Relaxed structures: InAlBi2

Films of InAlBi2 with (110) faces were cut to different thicknesses. Each has the bulk's composition, and bare surfaces. The in-plane lattice was held at the bulk's, and all atoms relaxed.

The (110) surface of InAlBi2 (I-42d), 4.6 Å film, relaxed in r2SCAN:
8
Lattice="8.0228 -0.0397 0 -2.6201 7.583 0 0 0 15.5036" pbc="T T F"
Bi 3.009 6.529 6.166
Bi 0.141 2.629 6.35
Al 7.803 0.069 7.427
In 2.514 3.954 7.445
In 3.824 0.163 8.059
Al 6.493 3.86 8.077
Bi -1.169 6.421 9.154
Bi 4.319 2.737 9.337

The (110) surface of InAlBi2 (I-42d), 4.6 Å film, relaxed in PBEsol:
8
Lattice="7.9921 -0.0423 0 -2.6127 7.5531 0 0 0 15.5036" pbc="T T F"
Bi 2.997 6.5 6.175
Bi 0.149 2.611 6.339
Al 7.767 0.072 7.452
In 2.497 3.939 7.451
In 3.804 0.162 8.053
Al 6.461 3.848 8.052
Bi -1.157 6.388 9.165
Bi 4.303 2.724 9.329

The (110) surface of InAlBi2 (I-42d), 7.0 Å film, relaxed in r2SCAN:
12
Lattice="8.0228 -0.0397 0 -2.6201 7.583 0 0 0 17.8221" pbc="T T F"
Bi 2.764 6.695 6.235
Bi -0.122 2.793 6.399
Al 7.79 0.093 7.091
In 2.487 3.922 7.096
Bi -1.12 6.397 8.751
Al -1.022 3.586 8.911
In 1.687 7.352 8.911
Bi 4.307 2.733 9.071
In 7.812 0.115 10.726
Al 2.501 3.949 10.731
Bi 0.018 2.988 11.423
Bi 2.655 6.543 11.587

The (110) surface of InAlBi2 (I-42d), 7.0 Å film, relaxed in PBEsol:
12
Lattice="7.9921 -0.0423 0 -2.6127 7.5531 0 0 0 17.8221" pbc="T T F"
Bi 2.732 6.679 6.245
Bi -0.111 2.788 6.391
Al 7.733 0.106 7.157
In 2.46 3.933 7.171
Bi -1.106 6.35 8.748
Al -0.957 3.526 8.911
In 1.706 7.301 8.911
Bi 4.314 2.716 9.074
In 7.75 0.118 10.651
Al 2.466 3.953 10.665
Bi 0.014 2.963 11.432
Bi 2.625 6.53 11.577

The (110) surface of InAlBi2 (I-42d), 9.3 Å film, relaxed in r2SCAN:
16
Lattice="8.0228 -0.0397 0 -2.6201 7.583 0 0 0 20.1405" pbc="T T F"
Bi 2.775 6.716 6.198
Bi -0.097 2.775 6.341
Al 7.73 0.133 7.222
In 2.434 3.992 7.18
Al -1.146 3.656 8.74
In 1.557 7.467 8.759
Bi -1.201 6.446 8.904
Bi 4.238 2.799 9.114
Bi 0.227 2.819 11.027
Bi 2.81 6.426 11.237
Al 2.866 3.636 11.4
In -2.454 7.487 11.381
Al 3.719 0.153 12.918
In 6.445 3.972 12.96
Bi 3.914 2.755 13.8
Bi -1.237 6.736 13.943

The (110) surface of InAlBi2 (I-42d), 9.3 Å film, relaxed in PBEsol:
16
Lattice="7.9921 -0.0423 0 -2.6127 7.5531 0 0 0 20.1405" pbc="T T F"
Bi 2.761 6.69 6.212
Bi -0.087 2.757 6.34
In 2.41 3.99 7.23
Al 7.685 0.139 7.281
Al -1.134 3.631 8.727
In 1.547 7.438 8.756
Bi -1.194 6.411 8.933
Bi 4.226 2.785 9.133
Bi 0.23 2.806 11.008
Bi 2.802 6.39 11.207
Al 2.862 3.61 11.414
In -2.449 7.459 11.384
Al 3.689 0.16 12.86
In 6.406 3.969 12.91
Bi 3.909 2.736 13.8
Bi -1.235 6.711 13.928
